Computed properties of TiCu2Ga (F-43m)

The starting structure is a calculated one from the Open Quantum Materials Database.

We optimised the atoms and lattice with plane-wave r2SCAN in our DFT code, keeping the symmetry. For comparison we relaxed it with the hybrid HSE06 (our DFT code).

Computing times, on virtual CPUs of a shared Intel Xeon server
Method | k-points | One run
r2SCAN (our DFT code) | 10×10×10 | 44 s on 1 CPU
LAK (VASP) | 10×10×10 | not given
HISS (our DFT code) | 8×8×8 | 84 s on 2 CPUs
HSE06 (our DFT code) | 8×8×8 | 77 s on 2 CPUs
One run is the wall time to compute the 4-atom cell from scratch, at fixed geometry with those k-points, plus any analysis of its bands, orbitals and charges, which differs between methods.

The plasma energy is the unscreened one, from the bands' slopes on the Fermi surface, which was sampled on a fine grid of its own, and not on the k-mesh. It is not the plasmon's energy, which is shifted by transitions between bands. Among metals that have been measured, Drude fits to optical data mostly come within 10% of such values for simple and noble metals. They are up to about 40% lower for transition metals and their compounds, and lower still for strongly correlated ones. The resistivity is only the part that phonons cause in a perfect, ordered crystal, by the Boltzmann equation with harmonic phonons and no thermal expansion. In tests, half of 74 compounds measured 1.1 to 2 times r2SCAN's value, or 1.2 to 2.1 times PBEsol's, in part from their defects. A quarter measured more, carbides often several times as much, and a few about a third less than was computed. HSE06 tends to make a metal's bands too wide and its moments too large, so a GGA is often nearer to measurement.

The crystal is cubic (F-43m). Its primitive cell in JSON:
{"lattice_angstrom": [[0.0, 2.9899, 2.9899], [2.9899, 0.0, 2.9899], [2.9899, 2.9899, 0.0]], "species": ["Ti", "Cu", "Cu", "Ga"], "fractional": [[0.5, 0.5, 0.5], [0.0, 0.0, 0.0], [0.75, 0.75, 0.75], [0.25, 0.25, 0.25]]}

Property | r2SCAN | HSE06
Formation energy (eV/atom) | −0.208 | −0.190
Volume per atom (Å³) | 13.36 | 13.63
Resistivity from phonons at 300 K (mean over directions), in μΩ cm | 26.0 | n/a
Drude plasma energy (mean over directions), in eV | 4.43 | n/a

It has no band gap in r2SCAN, and the states at the Fermi level are mainly Ti d. It has none in HISS or HSE06 either.

At 0 K, r2SCAN finds no imaginary vibration in a supercell of 256 atoms, though the machine-learned potential SevenNet-0 finds it unstable, with imaginary vibration in a supercell of 32 atoms (down to 77i cm⁻¹).